Tetragonal AgCaSbO4 from first principles

This crystal was built from AgZnPO4 (I-4) by replacing P by Sb, then replacing Zn by Ca.

The geometry is from r2SCAN (our DFT code, 500 eV cutoff) under symmetry constraints. Single-point runs followed with TM (VASP). Values from the hybrid HSE06 (our DFT code) and PBEsol (our DFT code) follow a separate relaxation.

Computing times, on virtual CPUs of a shared AMD EPYC server
Method | k-points | One run
r2SCAN (our DFT code) | 9×9×9 | 2.4 min on 1 CPU
PBEsol (our DFT code) | 9×9×9 | 83 s on 1 CPU
LAK (VASP) | 9×9×9 | not given
TM (VASP) | 9×9×9 | not given
HSE06 (our DFT code) | 9×9×9 | 50 s on 12 CPUs
HISS (our DFT code) | 9×9×9 | 62 s on 12 CPUs
HSE06 (VASP) | 8×8×8 | not given
One run is the wall time to compute the 7-atom cell from scratch, at fixed geometry with those k-points, plus any analysis of its bands, orbitals and charges, which differs between methods. HSE06 (VASP) takes its exact exchange from every second k-point along each axis.

Spin-orbit coupling is left out of the properties listed below, though the crystal holds Sb. TM is Tao and Mo's meta-GGA, which comes from an expansion of the density matrix. TM typically makes a semiconductor's gap 1.0 eV too narrow.

Property | r2SCAN | HSE06 | PBEsol | TM
Band gap (eV) | 1.44 | 2.96 | 0.94 | 1.00
Formation energy (eV/atom) | −1.561 | −1.471 | −1.427 | n/a
Volume per atom (Å³) | 19.37 | 20.01 | 19.22 | n/a
Bulk modulus (GPa) | n/a | n/a | 38 | n/a
Harmonic-mean electron mass (m_e) | 0.488 | 0.500 | 0.482 | 0.458
Harmonic-mean hole mass (m_e) | 5.53 | 6.16 | 5.64 | 5.50
Shear modulus (GPa) | n/a | n/a | 4 | n/a

In r2SCAN the gap is indirect; the valence edge is mainly Ag d and O p. In VASP, PBEsol gives a band gap of 0.84 eV (while in our DFT code it gives 0.94 eV). The hybrid HISS in our DFT code disagrees on the band gap, giving 3.81 eV. The machine-learned potential MACE-MPA-0 has no result, as it relaxes the crystal to another structure.

At 0 K, r2SCAN finds no imaginary vibration at the zone centre.

{"space_group": "I-4 (No. 82)", "abc_angstrom": [5.768, 5.768, 8.149], "angles": [90, 90, 90], "sites": [["O", "8g", 0.3189, 0.2017, 0.1218], ["Sb", "2d", 0.5, 0, 0.25], ["Ca", "2b", 0, 0, 0.5], ["Ag", "2a", 0, 0, 0]]}

Ca has 4 O at 2.24 Å; Ag has 4 O at 2.39 Å; Sb has 4 O at 1.88 Å.